Relaxed structures: NaSbS2

The outermost plane of Na on both faces of a (001) film of NaSbS2 was replaced by Li, Ag or Tl. The film has 16 atoms in its cell. They relaxed, at the in-plane lattice that an earlier step gave it.

A (001) film of NaSbS2, about 11 Å thick, relaxed in PBEsol:
16
Lattice="5.7 0.0001 0 -0.0271 5.7 0 0 0 21.6795" pbc="T T F"
S 2.784 4.295 6.463
Na 3.017 1.441 6.553
S 0.15 1.656 6.744
Sb 0.42 4.16 6.726
S 0.263 4.193 9.3
Na 3.105 4.359 9.267
Sb 0.097 1.644 9.388
S 3.341 1.487 9.491
S 0.022 1.895 12.189
Sb 3.267 1.738 12.291
Na 0.232 4.723 12.413
S 3.074 4.889 12.38
S 3.214 1.726 14.936
Sb 2.916 4.922 14.953
Na 0.346 1.941 15.126
S 0.553 4.787 15.217

A (001) film of NaSbS2, about 11 Å thick, with Li for the outermost Na, relaxed in PBEsol:
16
Lattice="5.7 0.0001 0 -0.0271 5.7 0 0 0 21.7544" pbc="T T F"
S 2.92 4.18 6.568
S 0.201 1.588 6.813
Sb 0.555 4.113 6.755
Li 3.25 1.698 6.943
S 0.314 4.179 9.322
Sb 0.132 1.623 9.396
Na 3.154 4.363 9.354
S 3.38 1.48 9.469
S 5.684 1.903 12.286
Sb 3.232 1.759 12.359
Na 0.183 4.719 12.401
S 3.023 4.904 12.433
Li 0.114 1.685 14.811
S 3.163 1.795 14.942
Sb 2.782 4.969 15
S 0.416 4.902 15.186

A (001) film of NaSbS2, about 11 Å thick, with Ag for the outermost Na, relaxed in PBEsol:
16
Lattice="5.7 0.0001 0 -0.0271 5.7 0 0 0 21.7544" pbc="T T F"
S 2.786 4.259 6.514
Sb 0.404 4.179 6.742
S 0.108 1.671 6.772
Ag 3.364 0.927 6.938
S 0.258 4.206 9.322
Na 3.099 4.332 9.325
Sb 0.132 1.662 9.419
S 3.358 1.487 9.534
S 0.006 1.895 12.221
Sb 3.232 1.72 12.336
Na 0.238 4.75 12.429
S 3.079 4.876 12.432
Ag 0 2.455 14.816
S 3.256 1.712 14.982
Sb 2.933 4.904 15.012
S 0.551 4.823 15.241

A (001) film of NaSbS2, about 11 Å thick, with Tl for the outermost Na, relaxed in PBEsol:
16
Lattice="5.7 0.0001 0 -0.0271 5.7 0 0 0 21.7544" pbc="T T F"
Tl 2.98 1.504 5.578
S 2.71 4.369 6.555
S 0.086 1.717 6.759
Sb 0.333 4.21 6.81
Na 3.054 4.393 9.32
S 0.209 4.21 9.365
Sb 0.058 1.655 9.466
S 3.284 1.517 9.581
S 0.08 1.865 12.174
Sb 3.306 1.727 12.288
Na 0.283 4.689 12.435
S 3.128 4.873 12.389
Sb 3.004 4.873 14.945
S 3.278 1.665 14.995
S 0.627 4.714 15.199
Tl 0.383 1.878 16.176
